Relaxed structures: Mg2Zn2STe3

In Mg2Zn2STe3, one S atom in 4 was replaced by P, As or I. All runs used one cell of 32 atoms, in which the atoms and the lattice relaxed.

Mg2Zn2STe3 (Pm), relaxed in r2SCAN+SOC:
{"group": "Pm", "cell": {"a": 7.017, "b": 4.31, "c": 7.521, "beta": 90.38}, "sites": [["Mg", "1a", 0.007, 0, 0.1681], ["Mg", "1a", 0.5191, 0, 0.8015], ["S", "1b", 0.629, 0.5, 0.6593], ["Te", "1a", 0.1144, 0, 0.8175], ["Te", "1a", 0.6136, 0, 0.1743], ["Te", "1b", 0.1366, 0.5, 0.3544], ["Zn", "1b", 0.514, 0.5, 0.3606], ["Zn", "1b", 0.9664, 0.5, 0.6642]]}

Mg2Zn2STe3 (Pm), relaxed in HSE06:
{"group": "Pm", "cell": {"a": 7.028, "b": 4.322, "c": 7.536, "beta": 90.33}, "sites": [["Mg", "1a", 0.0076, 0, 0.1679], ["Mg", "1a", 0.5188, 0, 0.8022], ["S", "1b", 0.6277, 0.5, 0.6604], ["Te", "1a", 0.1151, 0, 0.818], ["Te", "1a", 0.6143, 0, 0.1732], ["Te", "1b", 0.1359, 0.5, 0.3536], ["Zn", "1b", 0.5143, 0.5, 0.36], ["Zn", "1b", 0.9663, 0.5, 0.6648]]}

P substituting for S in Mg2Zn2STe3 (Pm), 1 in 4, relaxed in r2SCAN:
32
Lattice="-7.0647 0 -7.5367 7.0996 0 -7.57 -7.0821 -8.5118 0.0166" pbc="T T T"
Mg 0.052 -0.004 -13.876
Te -2.717 -4.273 -13.809
Te -6.075 -6.384 -12.424
Zn -3.398 -2.147 -12.365
Zn -3.384 -6.384 -12.249
S -9.66 -6.384 -10.131
Zn -7.295 -6.384 -10.104
P -2.616 -6.384 -10.087
S -2.587 -2.119 -10.139
Zn -0.231 -2.15 -10.088
Mg -3.405 -8.511 -9.056
Mg -3.405 -4.257 -9.056
Mg -3.357 -0.001 -9.051
Te 0.887 -4.265 -8.941
Te -6.273 -4.244 -8.899
Te 0.809 -0.012 -8.916
Mg -7.062 -8.497 -6.258
Mg -7.062 -4.271 -6.258
Mg 0.035 -4.252 -6.323
Te 4.36 -0.024 -6.253
Te -9.816 -8.495 -6.239
Te -2.722 -4.232 -6.237
Te 0.999 -2.131 -4.856
Te -6.053 -6.384 -4.817
Zn -3.406 -6.384 -4.831
Te -6.083 -2.124 -4.839
Zn -3.416 -2.109 -4.811
S -2.605 -2.137 -2.586
Zn -7.432 -6.384 -2.536
Zn -0.249 -2.106 -2.535
Mg -3.375 -4.255 -1.498
Te -6.213 -8.503 -1.371

P substituting for S in Mg2Zn2STe3 (Pm), 1 in 4, relaxed in PBEsol:
32
Lattice="-7.015 0 -7.5016 7.0551 0 -7.5397 -7.035 -8.4442 0.019" pbc="T T T"
Mg 0.054 -0.004 -13.823
Te -2.712 -4.244 -13.746
Te -6.021 -6.333 -12.353
Zn -3.367 -2.13 -12.309
Zn -3.356 -6.333 -12.198
S -9.584 -6.333 -10.097
Zn -7.245 -6.333 -10.057
S -2.561 -2.104 -10.106
P -2.593 -6.333 -10.046
Zn -0.229 -2.136 -10.041
Mg -3.383 -4.22 -9.019
Mg -3.321 -0.001 -9.014
Mg 3.652 -0.002 -9.038
Te -6.236 -4.21 -8.861
Te 0.887 -4.234 -8.913
Te 0.799 -0.012 -8.88
Mg 0.034 -4.218 -6.303
Te -9.767 -8.423 -6.206
Mg -7.016 -8.427 -6.225
Mg -7.016 -4.24 -6.225
Te -2.719 -4.196 -6.212
Te 4.316 -0.026 -6.231
Te -5.999 -6.333 -4.77
Zn -3.371 -6.333 -4.81
Te -6.033 -2.105 -4.798
Zn -3.387 -2.092 -4.788
Te 1.002 -2.117 -4.817
S -2.581 -2.118 -2.585
Zn -7.376 -6.333 -2.515
Zn -0.249 -2.086 -2.52
Mg -3.341 -4.221 -1.493
Te -6.168 -8.432 -1.373

P substituting for S in Mg2Zn2STe3 (Pm), 1 in 4, relaxed in r2SCAN+SOC:
32
Lattice="-7.0418 0 -7.5204 7.0833 0 -7.5597 -7.0626 -8.5549 0.0197" pbc="T T T"
Mg 0.065 -0.002 -13.851
Te -2.708 -4.294 -13.78
Te -6.057 -6.416 -12.41
Zn -3.382 -2.159 -12.341
Zn -3.359 -6.416 -12.226
S -9.634 -6.416 -10.103
Zn -7.267 -6.416 -10.079
P -2.612 -6.416 -10.06
Zn -0.222 -2.158 -10.066
S -2.58 -2.13 -10.114
Mg -3.382 -8.554 -9.036
Mg -3.382 -4.279 -9.036
Mg -3.34 -0.002 -9.035
Te -6.252 -4.268 -8.888
Te 0.883 -4.285 -8.934
Te 0.81 -0.01 -8.908
Mg 0.045 -4.275 -6.311
Te -9.791 -8.539 -6.22
Mg -7.035 -8.541 -6.246
Mg -7.035 -4.291 -6.246
Te -2.715 -4.254 -6.212
Te 4.347 -0.023 -6.232
Te 0.99 -2.142 -4.86
Te -6.045 -6.416 -4.821
Zn -3.394 -6.416 -4.819
Te -6.073 -2.135 -4.84
Zn -3.403 -2.118 -4.801
S -2.601 -2.148 -2.574
Zn -7.405 -6.416 -2.523
Zn -0.243 -2.119 -2.526
Mg -3.361 -4.276 -1.495
Te -6.2 -8.547 -1.374

P substituting for S in Mg2Zn2STe3 (Pm), 1 in 4, relaxed in HSE06:
32
Lattice="-7.0797 0 -7.5621 7.1046 0 -7.5859 -7.0921 -8.5361 0.0119" pbc="T T T"
Te -2.722 -4.285 -13.854
Mg 0.05 -0.002 -13.926
Te -6.099 -6.402 -12.472
Zn -3.415 -2.154 -12.393
Zn -3.4 -6.402 -12.281
S -9.69 -6.402 -10.152
S -2.609 -2.126 -10.155
Zn -7.314 -6.402 -10.134
P -2.633 -6.402 -10.103
Zn -0.241 -2.156 -10.117
Mg -3.418 -8.533 -9.073
Mg -3.418 -4.272 -9.073
Mg -3.37 -0.001 -9.071
Te 0.889 -4.275 -8.969
Te -6.283 -4.256 -8.93
Te 0.81 -0.012 -8.942
Mg 0.037 -4.266 -6.352
Te -9.827 -8.519 -6.268
Mg -7.068 -8.52 -6.291
Mg -7.068 -4.285 -6.291
Te -2.724 -4.242 -6.258
Te 4.369 -0.027 -6.27
Te -6.103 -2.129 -4.869
Te 0.989 -2.139 -4.881
Te -6.068 -6.402 -4.846
Zn -3.41 -6.402 -4.841
Zn -3.427 -2.114 -4.819
S -2.622 -2.142 -2.581
Zn -7.438 -6.402 -2.543
Zn -0.254 -2.112 -2.543
Mg -3.382 -4.267 -1.497
Te -6.216 -8.529 -1.383

As substituting for S in Mg2Zn2STe3 (Pm), 1 in 4, relaxed in r2SCAN:
32
Lattice="-7.034 0 -7.5387 7.0775 0 -7.58 -7.0558 -8.5949 0.0207" pbc="T T T"
Mg 0.077 -0.008 -13.886
Te -2.705 -4.302 -13.822
Te -6.069 -6.446 -12.451
Zn -3.388 -2.17 -12.367
Zn -3.386 -6.446 -12.327
S -9.621 -6.446 -10.135
Zn -7.25 -6.446 -10.104
As -2.617 -6.446 -10.071
Zn -0.213 -2.167 -10.095
S -2.575 -2.127 -10.142
Mg -10.384 -8.589 -9.045
Te 0.89 -4.291 -8.951
Mg -3.403 -4.234 -9.024
Mg 3.653 -0.063 -9.045
Te -6.262 -4.286 -8.907
Te 0.793 -0.011 -8.927
Mg -7.021 -8.585 -6.254
Mg -7.021 -4.307 -6.254
Mg 0.055 -4.289 -6.327
Te -9.783 -8.591 -6.242
Te -2.708 -4.267 -6.215
Te 4.347 -0.031 -6.236
Te 0.983 -2.153 -4.874
Te -6.072 -2.144 -4.853
Te -6.035 -6.446 -4.85
Zn -3.389 -6.446 -4.838
Zn -3.41 -2.128 -4.808
S -2.597 -2.171 -2.583
Zn -7.312 -6.446 -2.523
Zn -0.235 -2.13 -2.535
Mg -3.35 -4.303 -1.506
Te 0.868 -0.006 -1.392

As substituting for S in Mg2Zn2STe3 (Pm), 1 in 4, relaxed in PBEsol:
32
Lattice="-6.9778 0 -7.5012 7.0288 0 -7.5497 -7.0033 -8.5381 0.0242" pbc="T T T"
Te -2.695 -4.275 -13.753
Mg 0.082 -0.008 -13.833
Te -6.013 -6.404 -12.38
Zn -3.351 -6.404 -12.272
Zn -3.353 -2.156 -12.308
S -9.539 -6.404 -10.097
Zn -7.194 -6.404 -10.056
S -2.546 -2.116 -10.106
As -2.591 -6.404 -10.024
Zn -0.209 -2.157 -10.049
Mg -10.285 -8.534 -9.001
Mg -3.378 -4.202 -8.982
Mg 3.625 -0.067 -9.006
Te -6.224 -4.258 -8.869
Te 0.893 -4.263 -8.923
Te 0.779 -0.011 -8.894
Mg 0.057 -4.261 -6.307
Te -9.723 -8.532 -6.204
Mg -6.966 -8.527 -6.22
Mg -6.966 -4.281 -6.22
Te -2.701 -4.237 -6.184
Te 4.302 -0.033 -6.209
Te -5.978 -6.404 -4.804
Zn -3.353 -6.404 -4.816
Te -6.019 -2.127 -4.815
Zn -3.379 -2.113 -4.783
Te 0.984 -2.142 -4.839
S -2.572 -2.153 -2.58
Zn -7.248 -6.404 -2.499
Zn -0.234 -2.112 -2.523
Mg -3.307 -4.273 -1.5
Te 0.868 -0.006 -1.397

As substituting for S in Mg2Zn2STe3 (Pm), 1 in 4, relaxed in r2SCAN+SOC:
32
Lattice="-7.0487 0 -7.5219 7.0942 0 -7.5649 -7.0714 -8.5957 0.0215" pbc="T T T"
Mg 0.071 -0.008 -13.859
Te -2.709 -4.303 -13.791
Te -6.08 -6.447 -12.426
Zn -3.388 -6.447 -12.298
Zn -3.389 -2.171 -12.343
S -9.639 -6.447 -10.11
Zn -7.268 -6.447 -10.081
Zn -0.218 -2.169 -10.072
S -2.579 -2.128 -10.118
As -2.624 -6.447 -10.042
Mg -10.403 -8.591 -9.024
Mg -3.412 -4.237 -9.008
Mg 3.66 -0.061 -9.029
Te -6.275 -4.285 -8.887
Te 0.901 -4.293 -8.936
Te 0.796 -0.013 -8.908
Mg 0.049 -4.289 -6.315
Te -9.803 -8.591 -6.226
Mg -7.044 -8.586 -6.237
Mg -7.044 -4.308 -6.237
Te -2.713 -4.267 -6.202
Te 4.358 -0.031 -6.223
Te 0.989 -2.154 -4.865
Te -6.041 -6.447 -4.839
Zn -3.389 -6.447 -4.829
Te -6.082 -2.143 -4.843
Zn -3.412 -2.127 -4.8
S -2.601 -2.17 -2.575
Zn -7.34 -6.447 -2.518
Zn -0.24 -2.129 -2.529
Mg -3.354 -4.302 -1.503
Te 0.878 -0.005 -1.393

As substituting for S in Mg2Zn2STe3 (Pm), 1 in 4, relaxed in HSE06:
32
Lattice="-7.0667 0 -7.5418 7.1073 0 -7.5803 -7.087 -8.6175 0.0192" pbc="T T T"
Mg 0.071 -0.01 -13.896
Te -2.708 -4.312 -13.827
Te -6.105 -6.463 -12.463
Zn -3.406 -2.174 -12.372
Zn -3.414 -6.463 -12.342
S -9.671 -6.463 -10.126
Zn -7.289 -6.463 -10.102
As -2.633 -6.463 -10.063
Zn -0.223 -2.175 -10.094
S -2.596 -2.131 -10.133
Mg -10.432 -8.611 -9.043
Te 0.907 -4.302 -8.953
Mg -3.432 -4.242 -9.024
Mg 3.655 -0.067 -9.044
Te -6.288 -4.295 -8.907
Te 0.799 -0.014 -8.926
Mg -7.052 -8.606 -6.257
Mg -7.052 -4.32 -6.257
Mg 0.051 -4.299 -6.335
Te -9.815 -8.614 -6.247
Te -2.714 -4.277 -6.23
Te 4.373 -0.031 -6.249
Te -6.057 -6.463 -4.858
Te 0.985 -2.16 -4.882
Te -6.102 -2.149 -4.862
Zn -3.396 -6.463 -4.843
Zn -3.426 -2.135 -4.811
S -2.616 -2.177 -2.572
Zn -7.347 -6.463 -2.521
Zn -0.243 -2.134 -2.533
Mg -3.366 -4.315 -1.501
Te 0.887 -0.007 -1.392

I substituting for S in Mg2Zn2STe3 (Pm), 1 in 4, relaxed in r2SCAN:
32
Lattice="-7.0582 0 -7.6368 7.0624 0 -7.642 -7.0603 -8.7321 0.0026" pbc="T T T"
Te -2.732 -4.305 -13.994
Mg 0.039 -0.031 -14.022
Zn -3.609 -6.549 -12.973
Te -6.203 -6.549 -12.63
Zn -3.46 -2.183 -12.493
S -2.613 -2.14 -10.255
S -9.663 -6.549 -10.25
Zn -7.268 -6.549 -10.193
I -2.64 -6.549 -10.171
Zn -0.234 -2.184 -10.22
Mg -10.38 -8.713 -9.159
Te -6.316 -4.349 -9.019
Te 0.89 -4.284 -9.01
Te 0.745 -0.017 -9.022
Mg -3.539 -4.01 -8.928
Mg 3.521 -0.356 -8.931
Mg 0.037 -4.335 -6.382
Te -2.734 -0.061 -6.355
Mg -7.023 -4.353 -6.342
Te -2.727 -4.333 -6.262
Mg 0.037 -0.013 -6.344
Te 4.334 -0.033 -6.264
Te -6.069 -6.549 -5.003
Zn -3.393 -6.549 -4.89
Te -6.126 -2.179 -4.936
Zn -3.462 -2.183 -4.854
Te 0.935 -2.187 -4.938
S -2.615 -2.226 -2.615
Zn -0.236 -2.182 -2.581
Zn -6.774 -6.549 -2.502
Mg -3.322 -4.385 -1.522
Te 0.887 -0.082 -1.371

I substituting for S in Mg2Zn2STe3 (Pm), 1 in 4, relaxed in PBEsol:
32
Lattice="-6.9863 0 -7.6106 7.0036 0 -7.6279 -6.9949 -8.6693 0.0087" pbc="T T T"
Te -2.708 -4.268 -13.952
Mg 0.064 -0.029 -13.993
Zn -3.543 -6.502 -12.902
Te -6.127 -6.502 -12.574
Zn -3.411 -2.166 -12.458
S -9.562 -6.502 -10.229
Zn -7.196 -6.502 -10.168
I -2.605 -6.502 -10.154
Zn -0.226 -2.172 -10.196
S -2.577 -2.126 -10.244
Mg -10.263 -8.651 -9.127
Te -6.264 -4.32 -9
Te 0.886 -4.252 -8.998
Te 0.731 -0.015 -9.008
Mg -3.498 -3.972 -8.893
Mg 3.497 -0.363 -8.902
Mg 0.055 -4.305 -6.373
Mg -6.946 -4.319 -6.324
Te -2.716 -0.066 -6.333
Mg 0.049 -0.016 -6.333
Te -2.704 -4.308 -6.233
Te 4.291 -0.027 -6.242
Te -6.01 -6.502 -4.965
Zn -3.36 -6.502 -4.867
Te -6.058 -2.161 -4.902
Te 0.937 -2.173 -4.911
Zn -3.42 -2.168 -4.839
S -2.585 -2.208 -2.624
Zn -0.235 -2.163 -2.577
Zn -6.753 -6.502 -2.488
Mg -3.276 -4.353 -1.516
Te 0.877 -0.083 -1.378

I substituting for S in Mg2Zn2STe3 (Pm), 1 in 4, relaxed in r2SCAN+SOC:
32
Lattice="-7.0657 0 -7.6365 7.0733 0 -7.6448 -7.0695 -8.7219 0.0042" pbc="T T T"
Te -2.729 -4.298 -13.998
Mg 0.041 -0.031 -14.024
Zn -3.611 -6.541 -12.979
Te -6.206 -6.541 -12.629
Zn -3.461 -2.181 -12.494
S -2.613 -2.137 -10.256
S -9.674 -6.541 -10.249
Zn -7.28 -6.541 -10.194
I -2.643 -6.541 -10.17
Zn -0.234 -2.183 -10.223
Mg -10.394 -8.703 -9.157
Te -6.32 -4.344 -9.019
Te 0.894 -4.281 -9.01
Te 0.75 -0.017 -9.023
Mg -3.544 -4.002 -8.926
Mg 3.525 -0.359 -8.931
Mg 0.037 -4.33 -6.383
Te -2.733 -0.062 -6.357
Mg -7.031 -4.347 -6.342
Te -2.726 -4.328 -6.262
Mg 0.038 -0.014 -6.346
Te 4.343 -0.033 -6.266
Te -6.073 -6.541 -5.003
Zn -3.397 -6.541 -4.89
Te -6.13 -2.176 -4.934
Zn -3.465 -2.18 -4.854
Te 0.94 -2.185 -4.938
S -2.617 -2.224 -2.615
Zn -0.238 -2.178 -2.582
Zn -6.793 -6.541 -2.505
Mg -3.328 -4.38 -1.52
Te 0.891 -0.08 -1.37

I substituting for S in Mg2Zn2STe3 (Pm), 1 in 4, relaxed in HSE06:
32
Lattice="-7.1091 0 -7.6447 7.1018 0 -7.6392 -7.1055 -8.7601 -0.0028" pbc="T T T"
Te -2.751 -4.314 -14.009
Mg 0.022 -0.03 -14.016
Zn -3.651 -6.57 -13.011
Te -6.254 -6.57 -12.633
Zn -3.49 -2.184 -12.512
S -9.733 -6.57 -10.251
S -2.636 -2.131 -10.26
Zn -7.334 -6.57 -10.184
I -2.667 -6.57 -10.18
Zn -0.247 -2.19 -10.217
Mg -10.459 -8.734 -9.168
Te -6.34 -4.362 -9.017
Te 0.896 -4.307 -9.005
Te 0.766 -0.018 -9.015
Mg -3.565 -4.003 -8.939
Mg 3.541 -0.377 -8.936
Mg 0.025 -4.35 -6.374
Te -2.747 -0.066 -6.367
Mg -7.077 -4.369 -6.342
Te -2.743 -4.35 -6.281
Mg 0.029 -0.011 -6.339
Te 4.362 -0.03 -6.278
Te -6.115 -6.57 -5.005
Zn -3.417 -6.57 -4.901
Te -6.166 -2.187 -4.945
Zn -3.486 -2.196 -4.87
Te 0.939 -2.193 -4.943
S -2.633 -2.249 -2.618
Zn -0.244 -2.19 -2.575
Zn -6.863 -6.57 -2.505
Mg -3.35 -4.406 -1.523
Te 0.899 -0.073 -1.363
